Relaxed structures: MoPt

Biaxial strain was applied to MoPt in the (0001) plane. Positive strain is tensile. The atoms and the rest of the lattice relaxed, so that the only stress is the imposed one.

MoPt (P-6m2), -1% biaxial strain in the (0001) plane, relaxed in PBEsol (VASP):
{"group": "P-6m2", "cell": {"a": 2.751, "c": 4.514}, "sites": [["Mo", "1b", 0, 0, 0.5], ["Pt", "1e", "2/3", "1/3", 0]]}

MoPt (P-6m2), -2% biaxial strain in the (0001) plane, relaxed in PBEsol (VASP):
{"group": "P-6m2", "cell": {"a": 2.724, "c": 4.549}, "sites": [["Mo", "1b", 0, 0, 0.5], ["Pt", "1e", "2/3", "1/3", 0]]}

MoPt (P-6m2), -3% biaxial strain in the (0001) plane, relaxed in PBEsol (VASP):
{"group": "P-6m2", "cell": {"a": 2.696, "c": 4.585}, "sites": [["Mo", "1b", 0, 0, 0.5], ["Pt", "1e", "2/3", "1/3", 0]]}

MoPt (P-6m2), -3% biaxial strain in the (0001) plane, other dimensions held, relaxed in PBEsol (VASP):
{"group": "P-6m2", "cell": {"a": 2.696, "c": 4.482}, "sites": [["Mo", "1b", 0, 0, 0.5], ["Pt", "1e", "2/3", "1/3", 0]]}
